Computed properties of YRhZn3Cd (R3m)

This crystal was built from YIrZn4 (F-43m) by replacing Ir by Rh, then replacing 25% of the Zn by Cd in an ordered pattern.

The geometry is from PBEsol (VASP, 450 eV cutoff) under symmetry constraints. Single-point runs followed with the hybrid HSE06 (Quantum ESPRESSO). Values from the machine-learned potential PET-OMat-S and r2SCAN (GPAW) follow a separate relaxation.

Computing times, on virtual CPUs of a shared Intel Xeon server
Method | k-points | One run
PBEsol (VASP) | 6×6×6 | not given
r2SCAN (GPAW) | 6×6×6 | 3.4 min on 6 CPUs
HSE06 (Quantum ESPRESSO) | 4×4×4 | not given
PET-OMat-S | n/a | under 1 s on 1 CPU
One run is the wall time to compute the 6-atom cell from scratch, at fixed geometry with those k-points, plus any analysis of its bands, orbitals and charges, which differs between methods.

The crystal is trigonal (R3m). Its primitive cell in extended XYZ format, in Å:
6
Lattice="0 3.6012 3.6012 3.7265 -0.1253 3.7265 3.6012 3.6012 0" pbc="T T T"
Cd 4.62 2.583 4.62
Zn 4.577 4.421 2.781
Zn 2.781 2.626 2.781
Zn 2.781 4.421 4.577
Y 3.622 7.182 3.622
Rh 5.372 5.432 5.372

Property | Method and value
Band gap (eV) | PBEsol gives 0.26, HSE06 gives 0.36, r2SCAN gives 0.28
Formation energy (eV/atom) | PBEsol gives −0.376, PET-OMat-S gives −0.366, r2SCAN gives −0.422
Volume per atom (Å³) | PBEsol gives 16.38, PET-OMat-S gives 17.33, r2SCAN gives 16.76
Bulk modulus (GPa) | PBEsol gives 105, PET-OMat-S gives 82, r2SCAN gives 99
Shear modulus (GPa) | PBEsol gives 57, PET-OMat-S gives 46, r2SCAN gives 55
Debye temperature from elasticity (K) | PBEsol gives 339, PET-OMat-S gives 308, r2SCAN gives 332

At 0 K, PBEsol finds no imaginary vibration at the zone centre. Its PBEsol energy of mixing from YRhZn4 and YRhCd4 in the F-43m structure is +31 meV/atom.